Relaxed structures: Mg2Cd3S5

Biaxial strain was applied to Mg2Cd3S5 in the (10-10) plane. Positive strain is tensile. Indices refer to the conventional cell of the ordered crystal (R-3m). On the cubic axes of the simpler crystal in which Mg and Cd aren't told apart, (10-10) is of the type {211}. The atoms and the rest of the lattice relaxed, so that the only stress is the imposed one.

Mg2Cd3S5 (R-3m), -2% biaxial strain in the (10-10) plane, relaxed in r2SCAN:
{"group": "C2/m", "cell": {"a": 6.663, "b": 3.714, "c": 15.34, "beta": 98.23}, "sites": [["Cd", "2a", 0, 0, 0], ["Cd", "4i", 0.2021, 0, 0.6032], ["Mg", "4i", 0.101, 0.5, 0.8016], ["S", "2d", 0, 0.5, 0.5], ["S", "4i", 0.0958, 0, 0.2925], ["S", "4i", 0.2023, 0.5, 0.1042]]}

Mg2Cd3S5 (R-3m), -2% biaxial strain in the (10-10) plane, relaxed in PBEsol:
{"group": "C2/m", "cell": {"a": 6.621, "b": 3.688, "c": 15.187, "beta": 98.12}, "sites": [["Cd", "2a", 0, 0, 0], ["Cd", "4i", 0.2019, 0, 0.603], ["Mg", "4i", 0.1009, 0.5, 0.8014], ["S", "2d", 0, 0.5, 0.5], ["S", "4i", 0.0963, 0, 0.2933], ["S", "4i", 0.202, 0.5, 0.1037]]}

Mg2Cd3S5 (R-3m), -1% biaxial strain in the (10-10) plane, relaxed in r2SCAN:
{"group": "C2/m", "cell": {"a": 6.612, "b": 3.752, "c": 15.494, "beta": 98.15}, "sites": [["Cd", "2a", 0, 0, 0], ["Cd", "4i", 0.2016, 0, 0.6031], ["Mg", "4i", 0.1008, 0.5, 0.8016], ["S", "2d", 0, 0.5, 0.5], ["S", "4i", 0.0968, 0, 0.2926], ["S", "4i", 0.2017, 0.5, 0.1041]]}

Mg2Cd3S5 (R-3m), -1% biaxial strain in the (10-10) plane, relaxed in PBEsol:
{"group": "C2/m", "cell": {"a": 6.569, "b": 3.726, "c": 15.341, "beta": 98.1}, "sites": [["Cd", "2a", 0, 0, 0], ["Cd", "4i", 0.2014, 0, 0.6029], ["Mg", "4i", 0.1007, 0.5, 0.8014], ["S", "2d", 0, 0.5, 0.5], ["S", "4i", 0.0972, 0, 0.2934], ["S", "4i", 0.2015, 0.5, 0.1036]]}

Mg2Cd3S5 (R-3m), +1% biaxial strain in the (10-10) plane, relaxed in r2SCAN:
{"group": "C2/m", "cell": {"a": 6.517, "b": 3.828, "c": 15.797, "beta": 97.89}, "sites": [["Cd", "2a", 0, 0, 0], ["Cd", "4i", 0.2005, 0, 0.603], ["Mg", "4i", 0.1003, 0.5, 0.8015], ["S", "2d", 0, 0.5, 0.5], ["S", "4i", 0.0982, 0, 0.2929], ["S", "4i", 0.2012, 0.5, 0.104]]}

Mg2Cd3S5 (R-3m), +1% biaxial strain in the (10-10) plane, relaxed in PBEsol:
{"group": "C2/m", "cell": {"a": 6.469, "b": 3.801, "c": 15.646, "beta": 97.99}, "sites": [["Cd", "2a", 0, 0, 0], ["Cd", "4i", 0.2005, 0, 0.6028], ["Mg", "4i", 0.1003, 0.5, 0.8014], ["S", "2d", 0, 0.5, 0.5], ["S", "4i", 0.0984, 0, 0.2937], ["S", "4i", 0.201, 0.5, 0.1034]]}

Mg2Cd3S5 (R-3m), +2% biaxial strain in the (10-10) plane, relaxed in r2SCAN:
{"group": "C2/m", "cell": {"a": 6.472, "b": 3.866, "c": 15.946, "beta": 97.7}, "sites": [["Cd", "2a", 0, 0, 0], ["Cd", "4i", 0.1999, 0, 0.603], ["Mg", "4i", 0.1, 0.5, 0.8015], ["S", "2d", 0, 0.5, 0.5], ["S", "4i", 0.0987, 0, 0.293], ["S", "4i", 0.2013, 0.5, 0.1039]]}

Mg2Cd3S5 (R-3m), +2% biaxial strain in the (10-10) plane, relaxed in PBEsol:
{"group": "C2/m", "cell": {"a": 6.422, "b": 3.838, "c": 15.797, "beta": 97.88}, "sites": [["Cd", "2a", 0, 0, 0], ["Cd", "4i", 0.2, 0, 0.6027], ["Mg", "4i", 0.1, 0.5, 0.8013], ["S", "2d", 0, 0.5, 0.5], ["S", "4i", 0.0988, 0, 0.2939], ["S", "4i", 0.2011, 0.5, 0.1033]]}

Mg2Cd3S5 (R-3m), +2% biaxial strain in the (10-10) plane, other dimensions held, relaxed in r2SCAN:
{"group": "C2/m", "cell": {"a": 6.564, "b": 3.866, "c": 15.953, "beta": 97.88}, "sites": [["Cd", "2a", 0, 0, 0], ["Cd", "4i", 0.2003, 0, 0.6029], ["Mg", "4i", 0.1002, 0.5, 0.8014], ["S", "2d", 0, 0.5, 0.5], ["S", "4i", 0.0985, 0, 0.2932], ["S", "4i", 0.2011, 0.5, 0.1038]]}

Mg2Cd3S5 (R-3m), +2% biaxial strain in the (10-10) plane, other dimensions held, relaxed in PBEsol:
{"group": "C2/m", "cell": {"a": 6.518, "b": 3.838, "c": 15.798, "beta": 97.9}, "sites": [["Cd", "2a", 0, 0, 0], ["Cd", "4i", 0.2003, 0, 0.6026], ["Mg", "4i", 0.1002, 0.5, 0.8013], ["S", "2d", 0, 0.5, 0.5], ["S", "4i", 0.0985, 0, 0.2941], ["S", "4i", 0.2011, 0.5, 0.1032]]}
